Relaxed structures: Ga3Al3PAs5

The amount of Sn in Ga3Al3PAs5 was varied, by putting it in place of one As atom (site 5 of 5) in cells of 36 and 12 atoms. In each cell the atoms and the lattice relaxed.

Sn substituting for As (site 5 of 5) in Ga3Al3PAs5 (P3m1), 6.67% Sn, spin-polarized, relaxed in PBE (VASP):
{"group": "P31m", "cell": {"a": 6.981, "c": 20.057}, "sites": [["Al", "3c", 0, 0.3313, 0.1655], ["Al", "3c", 0, 0.3362, 0.4983], ["Al", "3c", 0, 0.3504, 0.8422], ["As", "1a", 0, 0, 0.1218], ["As", "1a", 0, 0, 0.4585], ["As", "2b", "1/3", "2/3", 0.125], ["As", "2b", "1/3", "2/3", 0.4559], ["As", "2b", "1/3", "2/3", 0.7933], ["As", "3c", 0, 0.3318, 0.2895], ["As", "3c", 0, 0.3357, 0.6225], ["Ga", "1a", 0, 0, 0.3339], ["Ga", "1a", 0, 0, 0.6641], ["Ga", "1a", 0, 0, 0.9964], ["Ga", "2b", "1/3", "2/3", 0.0009], ["Ga", "2b", "1/3", "2/3", 0.3317], ["Ga", "2b", "1/3", "2/3", 0.667], ["P", "3c", 0, 0.3383, 0.9613], ["Sn", "1a", 0, 0, 0.793]]}

Sn substituting for As (site 5 of 5) in Ga3Al3PAs5 (P3m1), 20% Sn, spin-polarized, relaxed in PBE (VASP):
12
Lattice="4.029 0 0 -2.0145 3.4892 0 0 0 20.5661" pbc="T T T"
Ga 2.014 1.163 0.135
As 2.014 1.163 2.63
Al 0 0 3.467
As 0 0 5.952
Ga 2.014 1.163 6.814
As 2.014 1.163 9.306
Al 0 0 10.141
As 0 0 12.631
Ga 2.014 1.163 13.501
Sn 2.014 1.163 16.183
Al 0 0 17.574
P 0 0 19.942
